Tetragonal Ca2ScCu4Ge3 from first principles

Ca2ScCu4Ge3 was derived from Ca2ScPd4Ge3 (P-4m2) by replacing Pd by Cu.

Structure relaxed by r2SCAN in our DFT code. Relaxed separately: PBEsol (our DFT code), the machine-learned potential MACE-MPA-0 and SCAN+rVV10 (VASP).

Computing times, on virtual CPUs of a shared AMD EPYC server
Method | k-points | One run
r2SCAN (our DFT code) | 8×8×3 | 66 s on 1 CPU
PBEsol (our DFT code) | 8×8×3 | 49 s on 1 CPU
SCAN (VASP) | 8×8×3 | not given
SCAN+rVV10 (VASP) | 8×8×3 | not given
MACE-MPA-0 | n/a | under 1 s on 1 CPU
One run is the wall time to compute the 10-atom cell from scratch, at fixed geometry with those k-points, plus any analysis of its bands, orbitals and charges, which differs between methods.

r2SCAN: This metal's shear constants change too much with the k-mesh or smearing to give. SCAN+rVV10 is the meta-GGA SCAN with nonlocal correlation for dispersion forces. The density of states is a broadened average over interpolated bands, and can be 20% or more from the value at the Fermi level itself.

The crystal is tetragonal, P-4m2 (No. 115), with a = 4.072 Å, c = 10.848 Å. Its sites are Ca 2g (0, 1/2, 0.2738); Sc 1a (0, 0, 0); Ge 1b (1/2, 1/2, 0), 2g (1/2, 0, 0.3728); Cu 1c (1/2, 1/2, 1/2), 1d (0, 0, 1/2), 2g (1/2, 0, 0.1524).

Formation energy (eV/atom): r2SCAN gives −0.418, PBEsol gives −0.413, MACE-MPA-0 gives −0.386, SCAN+rVV10 gives −0.460
Volume per atom (Å³): r2SCAN gives 17.99, PBEsol gives 17.59, MACE-MPA-0 gives 18.55, SCAN+rVV10 gives 17.54
Bulk modulus (GPa): r2SCAN gives 82, PBEsol gives 84, MACE-MPA-0 gives 69
Density of states at E_F (states/eV per atom): r2SCAN gives 0.39, PBEsol gives 0.41, SCAN+rVV10 gives 0.40
Highest phonon at Γ (cm⁻¹): PBEsol gives 254, MACE-MPA-0 gives 233

It has no band gap in r2SCAN.

At 0 K, PBEsol finds no imaginary vibration at the zone centre.